Relaxed structures: Y8SiSe3S4

In Y8SiSe3S4, one Se atom in 6 was replaced by Cl, Te or I. All runs used one cell of 32 atoms, in which the atoms and the lattice relaxed.

Y8SiSe3S4 (R-3m), relaxed in r2SCAN:
{"group": "R-3m", "cell": {"a": 8.013, "c": 19.613}, "sites": [["S", "3b", 0, 0, 0.5], ["S", "9d", 0, 0.5, 0.5], ["Se", "9e", 0, 0.5, 0], ["Si", "3a", 0, 0, 0], ["Y", "6c", 0, 0, 0.2423], ["Y", "18h", 0.0132, 0.5066, 0.7529]]}

Y8SiSe3S4 (R-3m), relaxed in PBEsol:
{"group": "R-3m", "cell": {"a": 7.902, "c": 19.395}, "sites": [["S", "3b", 0, 0, 0.5], ["S", "9d", 0, 0.5, 0.5], ["Se", "9e", 0, 0.5, 0], ["Si", "3a", 0, 0, 0], ["Y", "6c", 0, 0, 0.2426], ["Y", "18h", 0.0102, 0.5051, 0.7536]]}

Y8SiSe3S4 (R-3m), relaxed in HSE06:
{"group": "R-3m", "cell": {"a": 7.981, "c": 19.552}, "sites": [["S", "3b", 0, 0, 0.5], ["S", "9d", 0, 0.5, 0.5], ["Se", "9e", 0, 0.5, 0], ["Si", "3a", 0, 0, 0], ["Y", "6c", 0, 0, 0.2421], ["Y", "18h", 0.0129, 0.5065, 0.7531]]}

Cl substituting for Se in Y8SiSe3S4 (R-3m), 1 in 6, relaxed in r2SCAN:
{"group": "C2/m", "cell": {"a": 13.847, "b": 8.015, "c": 13.868, "beta": 109.58}, "sites": [["Cl", "2c", 0, 0, 0.5], ["S", "4i", 0.2482, 0, 0.748], ["S", "4i", 0.2496, 0, 0.2469], ["S", "8j", 0.0003, 0.2484, 0.2513], ["Se", "2b", 0, 0.5, 0], ["Se", "4e", 0.25, 0.25, 0], ["Se", "4f", 0.25, 0.25, 0.5], ["Si", "2a", 0, 0, 0], ["Si", "2d", 0, 0.5, 0.5], ["Y", "4i", 0.1167, 0.5, 0.371], ["Y", "4i", 0.117, 0, 0.8705], ["Y", "4i", 0.1215, 0.5, 0.8626], ["Y", "4i", 0.1271, 0, 0.3609], ["Y", "8j", 0.1241, 0.2398, 0.1302], ["Y", "8j", 0.127, 0.2675, 0.6322]]}

Cl substituting for Se in Y8SiSe3S4 (R-3m), 1 in 6, relaxed in PBEsol:
{"group": "C2/m", "cell": {"a": 13.658, "b": 7.893, "c": 13.708, "beta": 109.45}, "sites": [["Cl", "2c", 0, 0, 0.5], ["S", "4i", 0.2488, 0, 0.7484], ["S", "4i", 0.2497, 0, 0.2479], ["S", "8j", 0.0002, 0.2488, 0.2511], ["Se", "2b", 0, 0.5, 0], ["Se", "4e", 0.25, 0.25, 0], ["Se", "4f", 0.25, 0.25, 0.5], ["Si", "2a", 0, 0, 0], ["Si", "2d", 0, 0.5, 0.5], ["Y", "4i", 0.1178, 0.5, 0.3698], ["Y", "4i", 0.118, 0, 0.8691], ["Y", "4i", 0.1212, 0.5, 0.8631], ["Y", "4i", 0.1256, 0, 0.3619], ["Y", "8j", 0.1248, 0.2422, 0.1311], ["Y", "8j", 0.127, 0.2635, 0.6325]]}

Cl substituting for Se in Y8SiSe3S4 (R-3m), 1 in 6, relaxed in HSE06:
{"group": "C2/m", "cell": {"a": 13.793, "b": 7.988, "c": 13.83, "beta": 109.59}, "sites": [["Cl", "2c", 0, 0, 0.5], ["S", "4i", 0.2482, 0, 0.748], ["S", "4i", 0.2495, 0, 0.2464], ["S", "8j", 0.0003, 0.2482, 0.2514], ["Se", "2b", 0, 0.5, 0], ["Se", "4e", 0.25, 0.25, 0], ["Se", "4f", 0.25, 0.25, 0.5], ["Si", "2a", 0, 0, 0], ["Si", "2d", 0, 0.5, 0.5], ["Y", "4i", 0.1167, 0.5, 0.3708], ["Y", "4i", 0.1171, 0, 0.8703], ["Y", "4i", 0.1218, 0.5, 0.8624], ["Y", "4i", 0.1279, 0, 0.3605], ["Y", "8j", 0.1246, 0.2396, 0.1306], ["Y", "8j", 0.1276, 0.2681, 0.6328]]}

Te substituting for Se in Y8SiSe3S4 (R-3m), 1 in 6, relaxed in r2SCAN:
{"group": "C2/m", "cell": {"a": 13.92, "b": 8.072, "c": 13.94, "beta": 109.62}, "sites": [["S", "4i", 0.2485, 0, 0.2443], ["S", "4i", 0.2492, 0.5, 0.2485], ["S", "8j", 0.0001, 0.2504, 0.249], ["Se", "2b", 0, 0.5, 0], ["Se", "4e", 0.25, 0.25, 0], ["Se", "4f", 0.25, 0.25, 0.5], ["Si", "2a", 0, 0, 0], ["Si", "2d", 0, 0.5, 0.5], ["Te", "2c", 0, 0, 0.5], ["Y", "4i", 0.1172, 0, 0.8716], ["Y", "4i", 0.1172, 0.5, 0.3711], ["Y", "4i", 0.1222, 0.5, 0.8648], ["Y", "4i", 0.1258, 0, 0.3588], ["Y", "8j", 0.1233, 0.2399, 0.1282], ["Y", "8j", 0.1277, 0.2681, 0.6342]]}

Te substituting for Se in Y8SiSe3S4 (R-3m), 1 in 6, relaxed in PBEsol:
{"group": "C2/m", "cell": {"a": 13.725, "b": 7.954, "c": 13.784, "beta": 109.53}, "sites": [["S", "4i", 0.2483, 0, 0.2437], ["S", "4i", 0.2494, 0.5, 0.2487], ["S", "8j", 0, 0.2503, 0.2491], ["Se", "2b", 0, 0.5, 0], ["Se", "4e", 0.25, 0.25, 0], ["Se", "4f", 0.25, 0.25, 0.5], ["Si", "2a", 0, 0, 0], ["Si", "2d", 0, 0.5, 0.5], ["Te", "2c", 0, 0, 0.5], ["Y", "4i", 0.1182, 0.5, 0.3699], ["Y", "4i", 0.1182, 0, 0.8705], ["Y", "4i", 0.1218, 0.5, 0.8653], ["Y", "4i", 0.1257, 0, 0.359], ["Y", "8j", 0.124, 0.2425, 0.1291], ["Y", "8j", 0.1288, 0.2659, 0.6354]]}

Te substituting for Se in Y8SiSe3S4 (R-3m), 1 in 6, relaxed in HSE06:
{"group": "C2/m", "cell": {"a": 13.858, "b": 8.039, "c": 13.898, "beta": 109.6}, "sites": [["S", "4i", 0.2485, 0, 0.2443], ["S", "4i", 0.2493, 0.5, 0.2486], ["S", "8j", 0.0001, 0.2504, 0.249], ["Se", "2b", 0, 0.5, 0], ["Se", "4e", 0.25, 0.25, 0], ["Se", "4f", 0.25, 0.25, 0.5], ["Si", "2a", 0, 0, 0], ["Si", "2d", 0, 0.5, 0.5], ["Te", "2c", 0, 0, 0.5], ["Y", "4i", 0.1173, 0, 0.8713], ["Y", "4i", 0.1173, 0.5, 0.3708], ["Y", "4i", 0.1224, 0.5, 0.8646], ["Y", "4i", 0.126, 0, 0.3587], ["Y", "8j", 0.1236, 0.2399, 0.1286], ["Y", "8j", 0.128, 0.2679, 0.6345]]}

I substituting for Se in Y8SiSe3S4 (R-3m), 1 in 6, relaxed in r2SCAN:
{"group": "C2/m", "cell": {"a": 13.9, "b": 8.084, "c": 13.965, "beta": 109.69}, "sites": [["I", "2c", 0, 0, 0.5], ["S", "4i", 0.2475, 0, 0.2397], ["S", "4i", 0.2492, 0, 0.7499], ["S", "8j", 0.0003, 0.249, 0.25], ["Se", "2b", 0, 0.5, 0], ["Se", "4e", 0.25, 0.25, 0], ["Se", "4f", 0.25, 0.25, 0.5], ["Si", "2a", 0, 0, 0], ["Si", "2d", 0, 0.5, 0.5], ["Y", "4i", 0.1169, 0.5, 0.3715], ["Y", "4i", 0.1172, 0, 0.8716], ["Y", "4i", 0.1225, 0.5, 0.8645], ["Y", "4i", 0.1315, 0, 0.356], ["Y", "8j", 0.124, 0.2395, 0.1287], ["Y", "8j", 0.1317, 0.276, 0.6375]]}

I substituting for Se in Y8SiSe3S4 (R-3m), 1 in 6, relaxed in PBEsol:
{"group": "C2/m", "cell": {"a": 13.707, "b": 7.961, "c": 13.801, "beta": 109.56}, "sites": [["I", "2c", 0, 0, 0.5], ["S", "4i", 0.2473, 0, 0.2398], ["S", "4i", 0.2494, 0, 0.7499], ["S", "8j", 0.0002, 0.2492, 0.25], ["Se", "2b", 0, 0.5, 0], ["Se", "4e", 0.25, 0.25, 0], ["Se", "4f", 0.25, 0.25, 0.5], ["Si", "2a", 0, 0, 0], ["Si", "2d", 0, 0.5, 0.5], ["Y", "4i", 0.1179, 0.5, 0.37], ["Y", "4i", 0.1182, 0, 0.8702], ["Y", "4i", 0.1217, 0.5, 0.865], ["Y", "4i", 0.1301, 0, 0.3565], ["Y", "8j", 0.1243, 0.2425, 0.1294], ["Y", "8j", 0.1321, 0.2727, 0.6382]]}

I substituting for Se in Y8SiSe3S4 (R-3m), 1 in 6, relaxed in HSE06:
{"group": "C2/m", "cell": {"a": 13.843, "b": 8.054, "c": 13.923, "beta": 109.69}, "sites": [["I", "2c", 0, 0, 0.5], ["S", "4i", 0.2475, 0, 0.2397], ["S", "4i", 0.2492, 0, 0.7498], ["S", "8j", 0.0003, 0.2489, 0.2501], ["Se", "2b", 0, 0.5, 0], ["Se", "4e", 0.25, 0.25, 0], ["Se", "4f", 0.25, 0.25, 0.5], ["Si", "2a", 0, 0, 0], ["Si", "2d", 0, 0.5, 0.5], ["Y", "4i", 0.1171, 0.5, 0.3714], ["Y", "4i", 0.1173, 0, 0.8714], ["Y", "4i", 0.123, 0.5, 0.8642], ["Y", "4i", 0.1319, 0, 0.356], ["Y", "8j", 0.1245, 0.2393, 0.1291], ["Y", "8j", 0.1321, 0.276, 0.6378]]}
